Relaxed structures: ZrC

One point defect at a time was put into ZrC: Zr vacancy (site 2 of 2); Zr interstitial. The perfect cell has 28 atoms. Its lattice was held, and the atoms relaxed.

A neutral Zr vacancy (site 2 of 2) in ZrC (R3m), 28-atom cell, relaxed in rev-vdW-DF2 (VASP):
{"group": "R3", "cell": {"a": 8.721, "c": 17.016}, "sites": [["C", "3a", 0, 0, 0.1225], ["C", "3a", 0, 0, 0.2894], ["C", "9b", 0.0483, 0.2495, 0.9616], ["C", "9b", 0.052, 0.2655, 0.7889], ["C", "9b", 0.1391, 0.7094, 0.123], ["C", "9b", 0.1429, 0.7099, 0.2959], ["Zr", "3a", 0, 0, 0.7164], ["Zr", "9b", 0.0484, 0.242, 0.5473], ["Zr", "9b", 0.0507, 0.236, 0.3708], ["Zr", "9b", 0.1412, 0.7223, 0.8763], ["Zr", "9b", 0.145, 0.712, 0.7006]]}

A neutral Zr interstitial in ZrC (R3m), 28-atom cell, relaxed in rev-vdW-DF2 (VASP):
29
Lattice="-4.9444 0.9515 5.6721 3.2962 3.8062 5.6721 -1.6481 4.7577 -5.6721" pbc="T T T"
Zr -1.648 4.743 -3.659
C -1.625 2.833 -2.163
C -3.036 5.819 -2.072
Zr 0.012 1.856 -0.674
Zr -1.644 4.662 -0.617
Zr -4.903 4.752 -0.563
C -3.275 3.726 0.571
C 0.012 3.766 0.619
C -1.645 1 0.737
C -1.599 6.612 0.736
C -4.921 6.602 0.79
Zr -3.128 5.499 1.924
Zr 0.06 5.683 1.923
Zr -1.658 2.834 2.017
C -0.074 1.906 3.465
C -3.298 3.682 3.544
C -0.049 3.481 3.579
C -1.695 6.639 3.599
Zr -3.878 7.196 3.744
Zr 0.017 5.708 4.981
Zr -1.632 2.757 5.131
Zr -3.067 5.366 5.142
Zr 1.494 3.074 5.231
C -3.334 7.542 6.207
C -1.536 4.691 6.407
Zr -3.39 3.855 7.616
Zr -1.627 6.662 7.716
Zr 0 3.762 7.777
C -1.677 4.605 9.263
